Relaxed structures: BaFCl

In BaFCl, every Ba atom was replaced by Ca or Sr. Each began in the structure of BaFCl, and the atoms and the lattice relaxed within its symmetry.

CaFCl (P4/nmm), relaxed in PBE (VASP):
{"group": "P4/nmm", "origin": 2, "cell": {"a": 3.914, "c": 6.932}, "sites": [["Ca", "2c", 0.25, 0.25, 0.8059], ["Cl", "2c", 0.25, 0.25, 0.3551], ["F", "2a", 0.25, 0.75, 0]]}

SrFCl (P4/nmm), held on the lattice of BaFCl, relaxed in PBE (VASP):
{"group": "P4/nmm", "origin": 2, "cell": {"a": 4.427, "c": 7.32}, "sites": [["Cl", "2c", 0.25, 0.25, 0.3462], ["F", "2a", 0.25, 0.75, 0], ["Sr", "2c", 0.25, 0.25, 0.8119]]}
